Computed properties of PdAuSn8 (P2/c)

PdAuSn8 was built from AuSn4 (Ccce) by making a 2 + 2 superlattice of Au and Pd (001) planes.

Structure relaxed by r2SCAN in the program VASP. Relaxed separately: PBEsol (VASP) and the machine-learned potential PET-MAD-S 1.6.

Computing times, on virtual CPUs of a shared Intel Xeon server
Method | k-points | One run
r2SCAN (VASP) | 6×6×3 | 4.9 min on 16 CPUs
PBEsol (VASP) | 6×6×3 | 3.6 min on 12 CPUs
mBEEF (VASP) | 6×6×3 | 7.4 min on 16 CPUs
PET-MAD-S 1.6 | n/a | under 1 s on 1 CPU
One run is the wall time to compute the 20-atom cell from scratch, at fixed geometry with those k-points, plus any analysis of its bands, orbitals and charges, which differs between methods.

The density of states is a broadened average over interpolated bands, and can be 20% or more from the value at the Fermi level itself.

data_PdAuSn8
_symmetry_space_group_name_H-M 'P2/c'
_symmetry_Int_Tables_number 13
_cell_length_a 6.7
_cell_length_b 13.018
_cell_length_c 6.517
_cell_angle_alpha 90
_cell_angle_beta 119.08
_cell_angle_gamma 90
loop_
_atom_site_label
_atom_site_fract_x
_atom_site_fract_y
_atom_site_fract_z
Sn1 0.2525 0.0403 0.7038
Sn2 0.2607 0.4567 0.2207
Sn3 0.2544 0.2032 0.0495
Sn4 0.258 0.7142 0.0408
Pd1 0 0.1235 0.25
Au1 0 0.6263 0.25

At 0 K, PET-MAD-S 1.6 finds no imaginary vibration in a supercell of 80 atoms.

Method | Formation energy (eV/atom) | Volume per atom (Å³) | Bulk modulus (GPa) | Density of states within 0.4 eV of E_F (states/eV per atom)
r2SCAN | −0.065 | 24.84 | n/a | 0.38
PBEsol | −0.216 | 24.20 | n/a | 0.39
PET-MAD-S 1.6 | −0.058 | 24.90 | 55 | n/a

It has no band gap in r2SCAN.